Relaxed structures: HfTi2N3

The amount of Zr in HfTi2N3 was varied, by putting it in place of one Hf atom in cells of 36 and 24 atoms. In each cell the atoms and the lattice relaxed.

Zr substituting for Hf in HfTi2N3 (P-3m1), 16.7% Zr, relaxed in PBEsol (VASP):
{"group": "P31m", "cell": {"a": 5.3, "c": 14.861}, "sites": [["Hf", "2b", "1/3", "2/3", 0.6695], ["Hf", "3c", 0, 0.3331, 0.3302], ["N", "1a", 0, 0, 0.4181], ["N", "1a", 0, 0, 0.9201], ["N", "2b", "1/3", "2/3", 0.4179], ["N", "2b", "1/3", "2/3", 0.9203], ["N", "3c", 0, 0.3333, 0.0803], ["N", "3c", 0, 0.3379, 0.5803], ["N", "3c", 0, 0.6621, 0.7595], ["N", "3c", 0, 0.6666, 0.2416], ["Ti", "1a", 0, 0, 0.1592], ["Ti", "2b", "1/3", "2/3", 0.1593], ["Ti", "3c", 0, 0.3329, 0.8409], ["Ti", "3c", 0, 0.667, 0.0004], ["Ti", "3c", 0, 0.6677, 0.4998], ["Zr", "1a", 0, 0, 0.6695]]}

Zr substituting for Hf in HfTi2N3 (P-3m1), 25% Zr, relaxed in PBEsol (VASP):
24
Lattice="1.5281 -2.6467 0 1.5281 2.6467 0 0 0 29.8186" pbc="T T T"
N 1.528 0.882 1.164
Ti 1.528 -0.882 2.365
N 0 0 3.541
Zr 1.528 0.882 4.926
N 1.528 -0.882 6.303
Ti 0 0 7.472
N 1.528 0.882 8.698
Hf 1.528 -0.882 10.011
N 0 0 11.328
Ti 1.528 0.882 12.543
N 1.528 -0.882 13.732
Ti 0 0 14.923
N 1.528 0.882 16.111
Ti 1.528 -0.882 17.297
N 0 0 18.518
Hf 1.528 0.882 19.837
N 1.528 -0.882 21.145
Ti 0 0 22.359
N 1.528 0.882 23.571
Hf 1.528 -0.882 24.878
N 0 0 26.197
Ti 1.528 0.882 27.422
N 1.528 -0.882 28.602
Ti 0 0 29.787
